Computed properties of BaMg3Ga2 (C2/m)

The starting structure is a calculated one from the Alexandria database (agm003426334).

We optimised the atoms and lattice with plane-wave r2SCAN in our DFT code, keeping the symmetry. We then ran the hybrid HSE06 (our DFT code) on the result. For comparison we relaxed it with PBEsol (our DFT code) and the machine-learned potential MACE-MPA-0.

Computing times, on virtual CPUs of a shared AMD EPYC server
Method | k-points | One run
r2SCAN (our DFT code) | 7×4×7 | 2.3 min on 1 CPU
r2SCAN (VASP) | 7×4×7 | not given
PBEsol (our DFT code) | 7×4×7 | 82 s on 1 CPU
MS1 (VASP) | 7×4×7 | not given
r2SCAN+SOC (our DFT code) | 7×4×7 | 1.7 min on 4 CPUs
HSE06 (our DFT code) | 7×4×7 | 78 s on 12 CPUs
HSE03 (our DFT code) | 7×4×7 | 82 s on 12 CPUs
MACE-MPA-0 | n/a | under 1 s on 1 CPU
One run is the wall time to compute the 12-atom cell from scratch, at fixed geometry with those k-points, plus any analysis of its bands, orbitals and charges, which differs between methods.

HSE06 tends to make a metal's bands too wide and its moments too large, so a GGA is often nearer to measurement. The density of states is a broadened average over interpolated bands, and can be 20% or more from the value at the Fermi level itself.

{"space_group": "C2/m (No. 12)", "abc_angstrom": [16.936, 4.607, 8.61], "angles": [90, 114.04, 90], "sites": [["Mg", "4i", 0.0374, 0, 0.3578], ["Mg", "4i", 0.3198, 0, 0.5576], ["Mg", "4i", 0.4077, 0, 0.3199], ["Ga", "4i", 0.1836, 0, 0.6712], ["Ga", "4i", 0.5198, 0, 0.1564], ["Ba", "4i", 0.1537, 0, 0.0733]]}

Property | r2SCAN | HSE06 | PBEsol | MACE-MPA-0
Formation energy (eV/atom) | −0.324 | n/a | −0.291 | −0.281
Volume per atom (Å³) | 25.56 | n/a | 24.94 | 26.06
Bulk modulus (GPa) | n/a | n/a | 39 | 33
Density of states within 0.4 eV of E_F (states/eV per atom) | 0.44 | 0.39 | 0.47 | n/a
Shear modulus (GPa) | n/a | n/a | 23 | 18
Debye temperature from elasticity (K) | n/a | n/a | 276 | 245
Highest phonon at Γ (cm⁻¹) | n/a | n/a | 271 | 249

It has no band gap in r2SCAN, and the states at the Fermi level are mainly Ga p. It has none in HSE06 or HSE03 either.

At 0 K, PBEsol finds no imaginary vibration at the zone centre.